DyFe2Al10 (Cmcm)

The starting structure is Materials Project mp-1213056.

VASP relaxed the atoms and the lattice in PBE, with PBE PAW potentials (Al, Fe_pv, Dy_3), a 520 eV cutoff, Gaussian smearing of 0.1 eV and 4×4×3 k-points along the computed cell's own vectors. The spins are collinear and spin–orbit coupling is left out, so no moment has an orbital part. An atom's moment is the part within a sphere round it, so the atoms' moments needn't add up to the cell's.

Computing times, on virtual CPUs of a shared Intel Xeon server
Method | k-points | Work | Runs | Total CPU time
PBE (VASP) | 4×4×3 | 1 cell of 26 atoms, relaxed | 4 | 82 min
A total includes any relaxation, mostly from another method's geometry, and further runs for band edges, spin states, other properties or references, whose cells and meshes can differ.

The 4f electrons of Dy are frozen in the core, as in Dy³⁺, so no computed moment includes theirs. By Hund's rules the free ion has 10 μB, from spin and orbit together, and a crystal's field can lower that. The PBE formation energy is against the pure elements, each relaxed by the same method, and has no fitted corrections. In a test on known compounds, such values lay typically 0.05 eV per atom from measured enthalpies, and over 0.18 in one case of ten. It doesn't show whether the crystal is stable against other compounds.

The crystal is orthorhombic (Cmcm). Its 26-atom cell in fractional coordinates:
a, b, c = 6.751, 6.751, 8.974 Å; α, β, γ = 90°, 90°, 97.17°
Al 0.6252 0.3748 0.549
Al 0.3748 0.6252 0.451
Al 0.3748 0.6252 0.049
Al 0.6252 0.3748 0.951
Al 0.2273 0.2273 0.5
Al 0.7727 0.7727 0.5
Al 0.7727 0.7727 0
Al 0.2273 0.2273 0
Al 0.842 0.158 0.097
Al 0.158 0.842 0.903
Al 0.158 0.842 0.597
Al 0.842 0.158 0.403
Al 0.8657 0.586 0.75
Al 0.1343 0.414 0.25
Al 0.414 0.1343 0.75
Al 0.586 0.8657 0.25
Al 0.2197 0.4779 0.75
Al 0.7803 0.5221 0.25
Al 0.5221 0.7803 0.75
Al 0.4779 0.2197 0.25
Fe 0 0.5 0.5
Fe 0 0.5 0
Fe 0.5 0 0
Fe 0.5 0 0.5
Dy 0.8743 0.1257 0.75
Dy 0.1257 0.8743 0.25

Spin moments in μB, without the 4f electrons of Dy, in the same order of atoms:
PBE: 0.00 0.00 0.00 0.00 0.00 0.00 0.00 0.00 0.00 0.00 0.00 0.00 0.00 0.00 0.00 0.00 0.00 0.00 0.00 0.00 0.00 0.00 0.00 0.00 0.00 0.00

Net spin moment of the 26-atom cell, without the 4f electrons of Dy: PBE gives 0.00 μB
Formation energy: PBE gives −0.355 eV/atom
Volume: PBE gives 15.61 Å³ per atom

In PBE the state given has no atom with a moment of 0.1 μB or more, and no gap or one of under 0.1 eV. Its spins started with sizes of 3 μB on Fe. The crystal was first relaxed from a start with parallel spins, and two other patterns of signs were then tried at that geometry. Both ended with much the same moments as the first. An order that wasn't tried may lie lower. The relaxation kept the symmetry of the atoms and their starting spins. Any distortions of under 0.02 Å were then averaged out.